Computed properties of Gd2AsO2 (I4/mmm)

This crystal was modelled from Gd2BiO2 (I4/mmm) by replacing Bi by As.

PBEsol: plane-wave DFT (VASP), gave the structure
MACE-MPA-0: machine-learned potential, relaxed for itself
LAK: meta-GGA DFT (VASP), relaxed for itself

Computing times, on virtual CPUs of a shared server
Method | k-points | One run
PBEsol (VASP) | 10×10×10 | 2.9 min on 16 CPUs
LAK (VASP) | 10×10×10 | 5.2 min on 16 CPUs
MACE-MPA-0 | n/a | under 1 s on 1 CPU
One run is the wall time to compute the 5-atom cell from scratch, at fixed geometry with those k-points, plus any analysis of its bands, orbitals and charges, which differs between methods.

The density of states is a broadened average over interpolated bands, and can be 20% or more from the value at the Fermi level itself. PBEsol: Without U the 4f levels lie too near the Fermi level. LAK: Without U the 4f levels lie too near the Fermi level. The spins were started parallel, and another order may lie lower.

The crystal is tetragonal, I4/mmm (No. 139), with a = 3.776 Å, c = 12.780 Å. Its sites are O 4d (0, 1/2, 1/4); Gd 4e (0, 0, 0.3425); As 2a (0, 0, 0).

Property | PBEsol | MACE-MPA-0 | LAK
Formation energy (eV/atom) | −2.730 | −2.722 | n/a
Spin moment per atom (μB) | 2.79 | n/a | 2.80
Volume per atom (Å³) | 18.22 | 18.94 | 19.41
Bulk modulus (GPa) | n/a | 85 | n/a
Density of states at E_F (states/eV per atom) | 0.17 | n/a | 0.16

It has no band gap in PBEsol, and the states at the Fermi level are mainly As p.

At 0 K, MACE-MPA-0 finds it unstable, with imaginary vibration in a supercell of 20 atoms (down to 71i cm⁻¹).